Relaxed structures: CaLaCo4

One point defect at a time was put into CaLaCo4: Ca-on-Co antisite; La vacancy; Ca-on-La antisite. The perfect cell has 24 atoms. Its lattice was held, and the atoms relaxed.

CaLaCo4 (F-43m), spin-polarized, relaxed in r2SCAN:
{"group": "F-43m", "cell": {"a": 7.297}, "sites": [["Ca", "4a", 0, 0, 0], ["Co", "16e", 0.1242, 0.1242, 0.3758], ["La", "4d", 0.25, 0.25, 0.75]]}

CaLaCo4 (F-43m), spin-polarized, relaxed in r2SCAN+rVV10:
{"group": "F-43m", "cell": {"a": 7.259}, "sites": [["Ca", "4a", 0, 0, 0], ["Co", "16e", 0.1244, 0.1244, 0.3756], ["La", "4d", 0.25, 0.25, 0.75]]}

A neutral Ca-on-Co antisite in CaLaCo4 (F-43m), 24-atom cell, spin-polarized, relaxed in r2SCAN:
{"group": "R3m", "cell": {"a": 10.319, "c": 12.638}, "sites": [["Ca", "3a", 0, 0, 0.6522], ["Ca", "3a", 0, 0, 0.9975], ["Ca", "9b", 0.0158, 0.5079, 0.9961], ["Co", "9b", 0.1061, 0.2122, 0.806], ["Co", "9b", 0.1582, 0.0791, 0.4517], ["Co", "9b", 0.1692, 0.3384, 0.9624], ["Co", "18c", 0.0103, 0.2553, 0.1212], ["La", "3a", 0, 0, 0.2377], ["La", "9b", 0.1707, 0.3414, 0.5789]]}

A neutral Ca-on-Co antisite in CaLaCo4 (F-43m), 24-atom cell, spin-polarized, relaxed in PBEsol:
{"group": "R3m", "cell": {"a": 10.049, "c": 12.308}, "sites": [["Ca", "3a", 0, 0, 0.0071], ["Ca", "3a", 0, 0, 0.6299], ["Ca", "9b", 0.0108, 0.5054, 0.9986], ["Co", "9b", 0.0876, 0.1752, 0.8047], ["Co", "9b", 0.1671, 0.3343, 0.9602], ["Co", "9b", 0.171, 0.0855, 0.4482], ["Co", "18c", 0.0822, 0.4155, 0.7911], ["La", "3a", 0, 0, 0.2431], ["La", "9b", 0.1732, 0.3465, 0.5794]]}

A neutral Ca-on-Co antisite in CaLaCo4 (F-43m), 24-atom cell, spin-polarized, relaxed in r2SCAN+rVV10:
{"group": "R3m", "cell": {"a": 10.266, "c": 12.574}, "sites": [["Ca", "3a", 0, 0, 0.6493], ["Ca", "3a", 0, 0, 0.9988], ["Ca", "9b", 0.0153, 0.5077, 0.9964], ["Co", "9b", 0.1038, 0.2075, 0.8058], ["Co", "9b", 0.1595, 0.0797, 0.4513], ["Co", "9b", 0.1687, 0.3374, 0.9616], ["Co", "18c", 0.0093, 0.2553, 0.1216], ["La", "3a", 0, 0, 0.2382], ["La", "9b", 0.1706, 0.3411, 0.5794]]}

A neutral La vacancy in CaLaCo4 (F-43m), 24-atom cell, spin-polarized, relaxed in r2SCAN:
{"group": "P-43m", "cell": {"a": 7.297}, "sites": [["Ca", "4e", 0.2944, 0.2944, 0.7056], ["Co", "4e", 0.1341, 0.1341, 0.1341], ["Co", "12i", 0.118, 0.3718, 0.3718], ["La", "3d", 0, 0, 0.5]]}

A neutral La vacancy in CaLaCo4 (F-43m), 24-atom cell, spin-polarized, relaxed in PBEsol:
{"group": "P-43m", "cell": {"a": 7.106}, "sites": [["Ca", "4e", 0.292, 0.292, 0.708], ["Co", "4e", 0.1229, 0.1229, 0.1229], ["Co", "12i", 0.1156, 0.3688, 0.3688], ["La", "3d", 0, 0, 0.5]]}

A neutral La vacancy in CaLaCo4 (F-43m), 24-atom cell, spin-polarized, relaxed in r2SCAN+rVV10:
{"group": "P-43m", "cell": {"a": 7.259}, "sites": [["Ca", "4e", 0.2927, 0.2927, 0.7073], ["Co", "4e", 0.1322, 0.1322, 0.1322], ["Co", "12i", 0.1185, 0.372, 0.372], ["La", "3d", 0, 0, 0.5]]}

A neutral Ca-on-La antisite in CaLaCo4 (F-43m), 24-atom cell, spin-polarized, relaxed in r2SCAN:
{"group": "P-43m", "cell": {"a": 7.297}, "sites": [["Ca", "1b", 0.5, 0.5, 0.5], ["Ca", "4e", 0.2563, 0.2563, 0.7437], ["Co", "4e", 0.1373, 0.1373, 0.1373], ["Co", "12i", 0.1247, 0.3779, 0.3779], ["La", "3d", 0, 0, 0.5]]}

A neutral Ca-on-La antisite in CaLaCo4 (F-43m), 24-atom cell, spin-polarized, relaxed in PBEsol:
{"group": "P-43m", "cell": {"a": 7.106}, "sites": [["Ca", "1b", 0.5, 0.5, 0.5], ["Ca", "4e", 0.2531, 0.2531, 0.7469], ["Co", "4e", 0.1242, 0.1242, 0.1242], ["Co", "12i", 0.1277, 0.3761, 0.3761], ["La", "3d", 0, 0, 0.5]]}

A neutral Ca-on-La antisite in CaLaCo4 (F-43m), 24-atom cell, spin-polarized, relaxed in r2SCAN+rVV10:
{"group": "P-43m", "cell": {"a": 7.259}, "sites": [["Ca", "1b", 0.5, 0.5, 0.5], ["Ca", "4e", 0.2558, 0.2558, 0.7442], ["Co", "4e", 0.1321, 0.1321, 0.1321], ["Co", "12i", 0.1254, 0.3773, 0.3773], ["La", "3d", 0, 0, 0.5]]}
